Relaxed structures: MgZrN2

In MgZrN2, one Mg atom in 7 was replaced by Al or In. All runs used one cell of 28 atoms, in which the atoms and the lattice relaxed.

MgZrN2 (R-3m), relaxed in PW91 (VASP):
{"group": "R-3m", "cell": {"a": 3.225, "c": 15.444}, "sites": [["Mg", "3b", 0, 0, 0.5], ["N", "6c", 0, 0, 0.2539], ["Zr", "3a", 0, 0, 0]]}

Al substituting for Mg in MgZrN2 (R-3m), 1 in 7, relaxed in PBE (GPAW):
{"group": "R-3", "cell": {"a": 8.465, "c": 15.33}, "sites": [["Al", "3a", 0, 0, 0], ["Mg", "18f", 0.0489, 0.2392, 0.6665], ["N", "6c", 0, 0, 0.2476], ["N", "18f", 0.0441, 0.2279, 0.9171], ["N", "18f", 0.0489, 0.2397, 0.4203], ["Zr", "3b", 0, 0, 0.5], ["Zr", "18f", 0.0483, 0.2386, 0.1677]]}

Al substituting for Mg in MgZrN2 (R-3m), 1 in 7, relaxed in PW91 (VASP):
{"group": "R-3", "cell": {"a": 8.479, "c": 15.346}, "sites": [["Al", "3b", 0, 0, 0.5], ["Mg", "18f", 0.049, 0.8097, 0.1665], ["N", "6c", 0, 0, 0.252], ["N", "18f", 0.0441, 0.8164, 0.4175], ["N", "18f", 0.0489, 0.8091, 0.92], ["Zr", "3a", 0, 0, 0], ["Zr", "18f", 0.0482, 0.8096, 0.6678]]}

In substituting for Mg in MgZrN2 (R-3m), 1 in 7, relaxed in PBE (GPAW):
{"group": "R-3", "cell": {"a": 8.532, "c": 15.549}, "sites": [["In", "3a", 0, 0, 0], ["Mg", "18f", 0.0462, 0.235, 0.6666], ["N", "6c", 0, 0, 0.2467], ["N", "18f", 0.0475, 0.2385, 0.4204], ["N", "18f", 0.0475, 0.2407, 0.9129], ["Zr", "3b", 0, 0, 0.5], ["Zr", "18f", 0.0496, 0.2405, 0.1691]]}

In substituting for Mg in MgZrN2 (R-3m), 1 in 7, relaxed in PW91 (VASP):
{"group": "R-3", "cell": {"a": 8.548, "c": 15.57}, "sites": [["In", "3b", 0, 0, 0.5], ["Mg", "18f", 0.0462, 0.8112, 0.1666], ["N", "6c", 0, 0, 0.253], ["N", "18f", 0.0474, 0.8089, 0.9201], ["N", "18f", 0.0476, 0.8066, 0.4131], ["Zr", "3a", 0, 0, 0], ["Zr", "18f", 0.0497, 0.8091, 0.6692]]}
